Relaxed structures: Mg3As2

Biaxial strain was applied to Mg3As2 in the (001) plane. Positive strain is tensile. The atoms and the rest of the lattice relaxed, so that the only stress is the imposed one.

Mg3As2 (Pn-3m), unstable to distortion according to a learned potential, relaxed in r2SCAN (our DFT code):
{"group": "Pn-3m", "origin": 2, "cell": {"a": 6.163}, "sites": [["As", "4b", 0, 0, 0], ["Mg", "6d", 0.25, 0.25, 0.75]]}

Mg3As2 (Pn-3m), unstable to distortion according to a learned potential, relaxed in LDA (VASP):
{"group": "Pn-3m", "origin": 2, "cell": {"a": 6.103}, "sites": [["As", "4b", 0, 0, 0], ["Mg", "6d", 0.25, 0.25, 0.75]]}

Mg3As2 (Pn-3m), unstable to distortion according to a learned potential, relaxed in SCAN (VASP):
{"group": "Pn-3m", "origin": 2, "cell": {"a": 6.143}, "sites": [["As", "4b", 0, 0, 0], ["Mg", "6d", 0.25, 0.25, 0.75]]}

Mg3As2 (Pn-3m), +0.8% biaxial strain in the (001) plane, relaxed in r2SCAN (our DFT code):
{"group": "P4_2/nnm", "origin": 2, "cell": {"a": 6.212, "c": 6.133}, "sites": [["As", "4e", 0, 0, 0.5], ["Mg", "2a", 0.25, 0.75, 0.25], ["Mg", "4c", 0.25, 0.25, 0.25]]}

Mg3As2 (Pn-3m), +0.8% biaxial strain in the (001) plane, relaxed in PBEsol (our DFT code):
{"group": "P4_2/nnm", "origin": 2, "cell": {"a": 6.21, "c": 6.129}, "sites": [["As", "4e", 0, 0, 0.5], ["Mg", "2a", 0.25, 0.75, 0.25], ["Mg", "4c", 0.25, 0.25, 0.25]]}

Mg3As2 (Pn-3m), +0.8% biaxial strain in the (001) plane, relaxed in LDA (VASP):
{"group": "P4_2/nnm", "origin": 2, "cell": {"a": 6.152, "c": 6.07}, "sites": [["As", "4e", 0, 0, 0.5], ["Mg", "2a", 0.25, 0.75, 0.25], ["Mg", "4c", 0.25, 0.25, 0.25]]}

Mg3As2 (Pn-3m), +0.8% biaxial strain in the (001) plane, relaxed in SCAN (VASP):
{"group": "P4_2/nnm", "origin": 2, "cell": {"a": 6.192, "c": 6.112}, "sites": [["As", "4e", 0, 0, 0.5], ["Mg", "2a", 0.25, 0.75, 0.25], ["Mg", "4c", 0.25, 0.25, 0.25]]}

Mg3As2 (Pn-3m), +1.6% biaxial strain in the (001) plane, relaxed in r2SCAN (our DFT code):
{"group": "P4_2/nnm", "origin": 2, "cell": {"a": 6.262, "c": 6.105}, "sites": [["As", "4e", 0, 0, 0.5], ["Mg", "2a", 0.25, 0.75, 0.25], ["Mg", "4c", 0.25, 0.25, 0.25]]}

Mg3As2 (Pn-3m), +1.6% biaxial strain in the (001) plane, relaxed in PBEsol (our DFT code):
{"group": "P4_2/nnm", "origin": 2, "cell": {"a": 6.259, "c": 6.097}, "sites": [["As", "4e", 0, 0, 0.5], ["Mg", "2a", 0.25, 0.75, 0.25], ["Mg", "4c", 0.25, 0.25, 0.25]]}

Mg3As2 (Pn-3m), +1.6% biaxial strain in the (001) plane, relaxed in LDA (VASP):
{"group": "P4_2/nnm", "origin": 2, "cell": {"a": 6.201, "c": 6.038}, "sites": [["As", "4e", 0, 0, 0.5], ["Mg", "2a", 0.25, 0.75, 0.25], ["Mg", "4c", 0.25, 0.25, 0.25]]}

Mg3As2 (Pn-3m), +1.6% biaxial strain in the (001) plane, relaxed in SCAN (VASP):
{"group": "P4_2/nnm", "origin": 2, "cell": {"a": 6.242, "c": 6.083}, "sites": [["As", "4e", 0, 0, 0.5], ["Mg", "2a", 0.25, 0.75, 0.25], ["Mg", "4c", 0.25, 0.25, 0.25]]}

Mg3As2 (Pn-3m), +2.4% biaxial strain in the (001) plane, relaxed in r2SCAN (our DFT code):
{"group": "P4_2/nnm", "origin": 2, "cell": {"a": 6.311, "c": 6.076}, "sites": [["As", "4e", 0, 0, 0.5], ["Mg", "2a", 0.25, 0.75, 0.25], ["Mg", "4c", 0.25, 0.25, 0.25]]}

Mg3As2 (Pn-3m), +2.4% biaxial strain in the (001) plane, relaxed in PBEsol (our DFT code):
{"group": "P4_2/nnm", "origin": 2, "cell": {"a": 6.309, "c": 6.067}, "sites": [["As", "4e", 0, 0, 0.5], ["Mg", "2a", 0.25, 0.75, 0.25], ["Mg", "4c", 0.25, 0.25, 0.25]]}

Mg3As2 (Pn-3m), +2.4% biaxial strain in the (001) plane, relaxed in LDA (VASP):
{"group": "P4_2/nnm", "origin": 2, "cell": {"a": 6.25, "c": 6.006}, "sites": [["As", "4e", 0, 0, 0.5], ["Mg", "2a", 0.25, 0.75, 0.25], ["Mg", "4c", 0.25, 0.25, 0.25]]}

Mg3As2 (Pn-3m), +2.4% biaxial strain in the (001) plane, relaxed in SCAN (VASP):
{"group": "P4_2/nnm", "origin": 2, "cell": {"a": 6.291, "c": 6.059}, "sites": [["As", "4e", 0, 0, 0.5], ["Mg", "2a", 0.25, 0.75, 0.25], ["Mg", "4c", 0.25, 0.25, 0.25]]}

Mg3As2 (Pn-3m), +2.4% biaxial strain in the (001) plane, other dimensions held, relaxed in r2SCAN (our DFT code):
{"group": "P4_2/nnm", "origin": 2, "cell": {"a": 6.311, "c": 6.163}, "sites": [["As", "4e", 0, 0, 0.5], ["Mg", "2a", 0.25, 0.75, 0.25], ["Mg", "4c", 0.25, 0.25, 0.25]]}

Mg3As2 (Pn-3m), +2.4% biaxial strain in the (001) plane, other dimensions held, relaxed in PBEsol (our DFT code):
{"group": "P4_2/nnm", "origin": 2, "cell": {"a": 6.309, "c": 6.161}, "sites": [["As", "4e", 0, 0, 0.5], ["Mg", "2a", 0.25, 0.75, 0.25], ["Mg", "4c", 0.25, 0.25, 0.25]]}

Mg3As2 (Pn-3m), +2.4% biaxial strain in the (001) plane, other dimensions held, relaxed in LDA (VASP):
{"group": "P4_2/nnm", "origin": 2, "cell": {"a": 6.25, "c": 6.103}, "sites": [["As", "4e", 0, 0, 0.5], ["Mg", "2a", 0.25, 0.75, 0.25], ["Mg", "4c", 0.25, 0.25, 0.25]]}

Mg3As2 (Pn-3m), +2.4% biaxial strain in the (001) plane, other dimensions held, relaxed in SCAN (VASP):
{"group": "P4_2/nnm", "origin": 2, "cell": {"a": 6.291, "c": 6.143}, "sites": [["As", "4e", 0, 0, 0.5], ["Mg", "2a", 0.25, 0.75, 0.25], ["Mg", "4c", 0.25, 0.25, 0.25]]}
